AgFeC2O6 (R-3)

The starting structure is that of MnCO3 (R-3c), with Mn replaced by equal parts of Ag and Fe in one ordered arrangement.

We optimised the atoms and lattice with plane-wave PBE in our DFT code, keeping the symmetry. We then ran the hybrid PBE0 (our DFT code) and LDA+U (VASP; U = 4 eV on Fe d) on the result. For comparison we relaxed it with the machine-learned potential PET-OMat-S.

Computing times, on virtual CPUs of a shared Intel Xeon (Granite Rapids) server
Method | k-points | One run
PBE (our DFT code) | 6×6×6 | 2.2 min on 1 CPU
LDA+U (VASP) | 6×6×6 | not given
r2SCAN (our DFT code) | 6×6×6 | 4.2 min on 1 CPU
PBE0 (our DFT code) | 4×4×4 | 3.7 min on 2 CPUs
PET-OMat-S | n/a | under 1 s on 1 CPU
One run is the wall time to compute the 10-atom cell from scratch, at fixed geometry with those k-points, plus any analysis of its bands, orbitals and charges, which differs between methods.

The formation energy's elemental references include diamond-cubic C. Bulk AgFeC2O6 was computed with parallel spins. At its relaxed geometry under PBE, the lower of two antiparallel starts ends about 55 meV per magnetic atom lower, so the moment, gap and stability given are not the ground state's.

Trigonal, R-3 (No. 148, hexagonal axes), with a = 4.842 Å, c = 16.667 Å
C 6c (0, 0, 0.2634)
O 18f (0.3810, 0.0896, 0.0712)
Fe 3a (0, 0, 0)
Ag 3b (0, 0, 1/2)

Fe has 6 O at 2.05 Å; Ag has 6 O at 2.51 Å; C has 3 O at 1.29 Å.

At 0 K, PBE finds no imaginary vibration at the zone centre.

Property | Method and value
Band gap (eV) | PBE gives 0.36, PBE0 gives 3.15, LDA+U gives 0.88
Formation energy (eV/atom) | PBE gives −1.135
Spin moment per atom (μB) | PBE gives 0.50, PBE0 gives 0.50, LDA+U gives 0.50
Volume per atom (Å³) | PBE gives 11.28, PET-OMat-S gives 11.32
Bulk modulus (GPa) | PBE gives 70, PET-OMat-S gives 78
Harmonic-mean hole mass (m_e) | PBE gives 2.31
Shear modulus (GPa) | PBE gives 27, PET-OMat-S gives 31
Highest TO phonon at Γ (cm⁻¹) | PBE gives 1324, PET-OMat-S gives 1354

In PBE the valence edge is mainly O p and Ag d; the conduction edge is mainly Fe d.